Mg2Cd4SeSTe4 (C2)

Mg2Cd4SeSTe4 was built from MgCd2SeTe2 (C2; itself made from CdTe by substitution) by replacing 50% of the Se by S in an ordered pattern.

Method
We optimised the atoms and lattice with plane-wave PBEsol in our DFT code, keeping the symmetry. We then ran the hybrid HSE06 (VASP) on the result. For comparison we relaxed it with the hybrid PBEsol0+SOC (our DFT code).

Computing times, on virtual CPUs of a shared AMD EPYC server
Method | k-points | One run
PBEsol (our DFT code) | 6×4×6 | 2.7 min on 1 CPU
r2SCAN (our DFT code) | 6×4×6 | 83 s on 2 CPUs
MS1 (VASP) | 6×4×6 | not given
HSE06 (VASP) | 3×2×3 | not given
PBEsol0+SOC (our DFT code) | 4×2×4 | 5.1 min on 16 CPUs
One run is the wall time to compute the 12-atom cell from scratch, at fixed geometry with those k-points, plus any analysis of its bands, orbitals and charges, which differs between methods. Semilocal runs correct the energies, forces and stresses of PBEsol0+SOC (our DFT code) for a coarse k-mesh, and a single run's time leaves them out.

The relaxed crystal lies within 0.1 Å of the higher symmetry I222. In a test of crystals so near a higher symmetry, about one in twenty had stopped over 1 meV per atom short of its minimum. The formation energy's elemental references include the S8 molecule. PBEsol0 is a global hybrid on PBEsol.

Structure
The crystal is monoclinic (C2). Its primitive cell in POSCAR format:
Mg2Cd4SeSTe4
1.0
0 4.4449 0
-7.4164 0 0.0045
3.7021 -2.2224 10.0421
Mg S Se Cd Te
2 1 1 4 4
Direct
0.996 0.4993 0.9987
0.4973 0.0007 0.0013
0.25 0.75 0.5
0.7497 0.25 0.5
0.4176 0.9169 0.3488
0.9334 0.4309 0.3489
0.0845 0.0691 0.6511
0.5688 0.5831 0.6512
0.6687 0.1584 0.8252
0.1577 0.6649 0.8252
0.8326 0.8351 0.1748
0.3436 0.3416 0.1748

Properties
Property | Method and value
Band gap (eV) | PBEsol gives 0.39, HSE06 gives 1.27, PBEsol0+SOC gives 1.67
Formation energy (eV/atom) | PBEsol gives −0.507
Volume per atom (Å³) | PBEsol gives 27.59, PBEsol0+SOC gives 27.34
Harmonic-mean electron mass (m_e) | PBEsol gives 0.074

In PBEsol the gap is nearly direct in this ordered cell; the valence edge is mainly Te p. r2SCAN in our DFT code disagrees on the formation energy, giving −0.687 eV/atom.

Stability
At 0 K, PBEsol finds a vibration that is very soft or unstable, though r2SCAN in our DFT code finds no imaginary vibration at the zone centre.